Relaxed structures: WB2

The amount of Ta in WB2 was varied, by putting it in place of one W atom in cells of 36 and 12 atoms. In each cell the atoms and the lattice relaxed.

Ta substituting for W in WB2 (P63/mmc), 8.33% Ta, relaxed in r2SCAN (VASP):
{"group": "P31m", "cell": {"a": 5.224, "c": 14.012}, "sites": [["B", "1a", 0, 0, 0.5235], ["B", "1a", 0, 0, 0.7498], ["B", "1a", 0, 0, 0.976], ["B", "2b", "1/3", "2/3", 0.5235], ["B", "2b", "1/3", "2/3", 0.7494], ["B", "2b", "1/3", "2/3", 0.9765], ["B", "3c", 0, 0.3331, 0.4772], ["B", "3c", 0, 0.334, 0.0215], ["B", "3c", 0, 0.3344, 0.2516], ["B", "3c", 0, 0.6666, 0.2504], ["B", "3c", 0, 0.6668, 0.7495], ["Ta", "1a", 0, 0, 0.136], ["W", "1a", 0, 0, 0.365], ["W", "2b", "1/3", "2/3", 0.1356], ["W", "2b", "1/3", "2/3", 0.3656], ["W", "3c", 0, 0.333, 0.6357], ["W", "3c", 0, 0.3347, 0.8634]]}

Ta substituting for W in WB2 (P63/mmc), 8.33% Ta, relaxed in PBE (GPAW):
{"group": "P31m", "cell": {"a": 5.23, "c": 14.097}, "sites": [["B", "1a", 0, 0, 0.5232], ["B", "1a", 0, 0, 0.7497], ["B", "1a", 0, 0, 0.9762], ["B", "2b", "1/3", "2/3", 0.5232], ["B", "2b", "1/3", "2/3", 0.7494], ["B", "2b", "1/3", "2/3", 0.9768], ["B", "3c", 0, 0.333, 0.4775], ["B", "3c", 0, 0.3341, 0.0213], ["B", "3c", 0, 0.3344, 0.2516], ["B", "3c", 0, 0.6665, 0.2505], ["B", "3c", 0, 0.6668, 0.7495], ["Ta", "1a", 0, 0, 0.1358], ["W", "1a", 0, 0, 0.3653], ["W", "2b", "1/3", "2/3", 0.1353], ["W", "2b", "1/3", "2/3", 0.3659], ["W", "3c", 0, 0.3331, 0.6354], ["W", "3c", 0, 0.3345, 0.8638]]}

Ta substituting for W in WB2 (P63/mmc), 25% Ta, relaxed in PBE (GPAW):
12
Lattice="3.0251 0 0 -1.5125 2.6198 0 0 0 14.1913" pbc="T T T"
B 1.513 0.873 0.255
Ta 0 1.747 1.927
B 0 0 3.578
B 1.513 0.873 3.614
W 0 1.747 5.218
B 1.513 0.873 6.79
B 0 1.747 7.432
W 1.513 0.873 9.021
B 0 0 10.623
B 0 1.747 10.621
W 1.513 0.873 12.234
B 0 1.747 13.835
